Triclinic Fe2As2N3Br3 from first principles

Fe2As2N3Br3 was built from Fe2P2N3Br3 (Cm; itself made from MnPS3 by substitution) by replacing P by As.

Method
rVV10: plane-wave DFT (our DFT code), gave the structure
G0W0@r2SCAN: many-body GW (VASP), at the rVV10 geometry

Computing times, on virtual CPUs of a shared Intel Xeon server
Method | k-points | One run
rVV10 (our DFT code) | 5×5×3 | 1.9 min on 4 CPUs
r2SCAN (VASP) | 5×5×3 | not given
MS0 (VASP) | 5×5×3 | not given
TPSSh (VASP) | 3×3×2 | not given
HSE06 (VASP) | 3×3×2 | not given
G0W0@r2SCAN (VASP) | 2×2×1 | not given
evGW0@r2SCAN (VASP) | 2×2×1 | not given
One run is the wall time to compute the 10-atom cell from scratch, at fixed geometry with those k-points, plus any analysis of its bands, orbitals and charges, which differs between methods. Semilocal runs correct the energies, forces and stresses of HSE06 (VASP) for a coarse k-mesh, and a single run's time leaves them out.

A machine-learned potential finds that this structure, once disturbed, distorts and gains at least 42 meV per atom. The relaxed crystal lies within 0.1 Å of the higher symmetry Cm. In a test of crystals so near a higher symmetry, about one in twenty had stopped over 1 meV per atom short of its minimum. The G0W0@r2SCAN k-mesh misses a band edge, which was reached by a step of 0.18 eV along the rVV10 bands. The formation energy's elemental references include the Br2 molecule. Bulk Fe2As2N3Br3 was computed with one antiparallel order, which can lower its symmetry. At its relaxed geometry under rVV10, the parallel order ends about 515 meV per magnetic atom higher, and no other order was tried. The geometry comes from the rVV10 functional, which tends to make lattice constants too large, by up to about 3%.

Structure
The crystal is triclinic (P1). Its primitive cell in extended XYZ format, in Å:
10
Lattice="2.7722 -4.666 -0.1939 2.7726 4.667 -0.2115 -2.2176 -0.0152 8.7284" pbc="T T T"
N 0.744 -1.526 1.813
N 3.629 -0.008 1.61
N 0.743 1.51 1.808
As -0.204 -0.008 1.16
As 3.189 0.003 6.3
Fe 2.629 1.523 1.958
Fe 2.63 -1.538 1.966
Br 2.715 -1.68 4.591
Br 0.063 -0.005 7.108
Br 2.716 1.674 4.572

Properties
Method | Band gap (eV) | Formation energy (eV/atom) | Volume per atom (Å³)
rVV10 | 0.35 | 0.021 | 22.16
G0W0@r2SCAN | 1.14 | n/a | n/a

In rVV10 the gap is indirect; the valence edge is mainly Fe d and N p; the conduction edge is mainly As p and Br p. The self-consistent evGW0@r2SCAN in the program VASP gives a band gap of 1.20 eV. PBEsol+DMFT in the program w2dynamics has no result, as it moved more charge than its fixed density allows.

Stability
In rVV10 it is unstable against its elements.